Relaxed structures: Ag5PdAl9

Biaxial strain was applied to Ag5PdAl9 in the (10-10) plane. Positive strain is tensile. Indices refer to the conventional cell of the ordered crystal (R3). On the hexagonal axes of the simpler crystal in which Pd and Ag aren't told apart, (10-10) is of the type {11-20}. The atoms and the rest of the lattice relaxed, so that the only stress is the imposed one.

Ag5PdAl9 (R3), +1.2% biaxial strain in the (10-10) plane, relaxed in r2SCAN:
15
Lattice="-5.3581 -3.8068 -2.1437 -5.3698 0.007 4.3041 -5.3581 3.7999 -2.1315" pbc="T T T"
Al -5.423 -3.758 -2.148
Pd -6.219 -1.29 -2.137
Al -8.755 -1.242 -2.138
Al -7.221 1.167 -2.126
Ag -9.792 1.259 -2.094
Al -7.221 -2.533 -0.05
Ag -9.796 -2.533 -0.022
Al -5.443 -0.033 -0.024
Ag -6.237 2.516 0.013
Al -8.815 2.573 0.017
Al -10.814 -0.021 0.059
Ag -6.31 -1.283 2.163
Al -8.879 -1.23 2.16
Ag -9.805 1.325 2.165
Al -7.23 1.276 2.221

Ag5PdAl9 (R3), +1.2% biaxial strain in the (10-10) plane, relaxed in PBEsol:
15
Lattice="-5.3354 -3.7957 -2.1353 -5.348 0.0072 4.2889 -5.3354 3.7885 -2.1226" pbc="T T T"
Al -5.398 -3.751 -2.14
Pd -6.177 -1.288 -2.128
Al -8.717 -1.238 -2.129
Al -7.197 1.165 -2.116
Ag -9.763 1.257 -2.086
Ag -9.767 -2.524 -0.019
Al -7.198 -2.527 -0.047
Al -5.42 -0.03 -0.02
Ag -6.199 2.507 0.014
Al -8.773 2.566 0.019
Al -10.768 -0.02 0.057
Ag -6.272 -1.28 2.156
Al -8.835 -1.225 2.153
Ag -9.777 1.321 2.158
Al -7.206 1.271 2.212

Ag5PdAl9 (R3), +2.4% biaxial strain in the (10-10) plane, relaxed in r2SCAN:
15
Lattice="-5.423 -3.8513 -2.1221 -5.4309 0.0056 4.2539 -5.423 3.8456 -2.1123" pbc="T T T"
Al -5.476 -3.802 -2.129
Pd -6.305 -1.33 -2.118
Al -8.858 -1.223 -2.119
Al -7.304 1.147 -2.104
Ag -9.895 1.295 -2.075
Al -7.301 -2.596 -0.058
Ag -9.899 -2.535 -0.027
Al -5.514 -0.037 -0.023
Ag -6.325 2.523 0.005
Al -8.923 2.645 0.011
Al -10.948 -0.024 0.051
Ag -6.401 -1.325 2.139
Al -8.99 -1.205 2.133
Ag -9.911 1.363 2.136
Al -7.312 1.255 2.193

Ag5PdAl9 (R3), +2.4% biaxial strain in the (10-10) plane, relaxed in PBEsol:
15
Lattice="-5.3991 -3.8408 -2.1121 -5.4106 0.0075 4.2394 -5.3991 3.8333 -2.0987" pbc="T T T"
Al -5.449 -3.795 -2.118
Pd -6.262 -1.328 -2.106
Al -8.818 -1.221 -2.107
Al -7.279 1.145 -2.09
Ag -9.864 1.292 -2.061
Al -7.277 -2.59 -0.053
Ag -9.868 -2.526 -0.021
Al -5.49 -0.035 -0.017
Ag -6.287 2.513 0.009
Al -8.88 2.637 0.017
Al -10.902 -0.022 0.053
Ag -6.365 -1.321 2.134
Al -8.946 -1.2 2.128
Ag -9.884 1.359 2.132
Al -7.289 1.251 2.187

Ag5PdAl9 (R3), +3.6% biaxial strain in the (10-10) plane, relaxed in r2SCAN:
15
Lattice="-5.4867 -3.8961 -2.0966 -5.4942 0.0051 4.2028 -5.4867 3.891 -2.0875" pbc="T T T"
Al -5.525 -3.846 -2.106
Pd -6.394 -1.374 -2.092
Al -8.96 -1.2 -2.096
Al -7.383 1.118 -2.076
Ag -9.992 1.333 -2.048
Al -7.38 -2.667 -0.063
Ag -9.997 -2.533 -0.03
Al -11.081 -0.027 0.048
Al -5.582 -0.042 -0.018
Ag -6.419 2.525 0.001
Al -9.034 2.725 0.01
Ag -6.499 -1.369 2.118
Al -9.105 -1.172 2.107
Ag -10.016 1.405 2.108
Al -7.393 1.227 2.171

Ag5PdAl9 (R3), +3.6% biaxial strain in the (10-10) plane, relaxed in PBEsol:
15
Lattice="-5.463 -3.8851 -2.0858 -5.4728 0.0062 4.1854 -5.463 3.8789 -2.0747" pbc="T T T"
Al -5.499 -3.838 -2.094
Pd -6.349 -1.371 -2.081
Al -8.92 -1.2 -2.083
Al -7.36 1.119 -2.063
Ag -9.962 1.331 -2.036
Al -7.356 -2.659 -0.059
Ag -9.967 -2.525 -0.024
Al -11.034 -0.024 0.048
Al -5.558 -0.04 -0.012
Ag -6.379 2.516 0.004
Al -8.989 2.715 0.014
Ag -6.462 -1.365 2.111
Al -9.06 -1.17 2.1
Ag -9.989 1.399 2.102
Al -7.371 1.226 2.162

Ag5PdAl9 (R3), +3.6% biaxial strain in the (10-10) plane, other dimensions held, relaxed in r2SCAN:
15
Lattice="-5.4892 -3.8936 -2.1698 -5.4892 0 4.3397 -5.4892 3.8936 -2.1698" pbc="T T T"
Al -5.561 -3.837 -2.18
Pd -6.381 -1.338 -2.171
Al -8.957 -1.247 -2.171
Al -7.383 1.168 -2.159
Ag -10.009 1.303 -2.129
Al -7.38 -2.612 -0.072
Ag -10.011 -2.575 -0.042
Al -11.084 -0.026 0.047
Al -5.591 -0.043 -0.036
Ag -6.389 2.558 -0.005
Al -9.025 2.663 -0.003
Ag -6.482 -1.339 2.177
Al -9.105 -1.234 2.169
Al -7.386 1.284 2.234
Ag -10.018 1.381 2.169

Ag5PdAl9 (R3), +3.6% biaxial strain in the (10-10) plane, other dimensions held, relaxed in PBEsol:
15
Lattice="-5.4663 -3.882 -2.1634 -5.4663 0 4.3268 -5.4663 3.882 -2.1634" pbc="T T T"
Al -5.536 -3.83 -2.173
Pd -6.333 -1.333 -2.164
Al -8.919 -1.246 -2.165
Al -7.36 1.171 -2.152
Ag -9.984 1.3 -2.125
Al -7.357 -2.602 -0.069
Ag -9.984 -2.568 -0.04
Al -11.035 -0.024 0.043
Al -5.568 -0.039 -0.033
Al -8.982 2.65 -0.002
Ag -6.348 2.552 -0.005
Ag -6.44 -1.334 2.171
Al -9.057 -1.232 2.163
Al -7.362 1.281 2.225
Ag -9.992 1.373 2.163
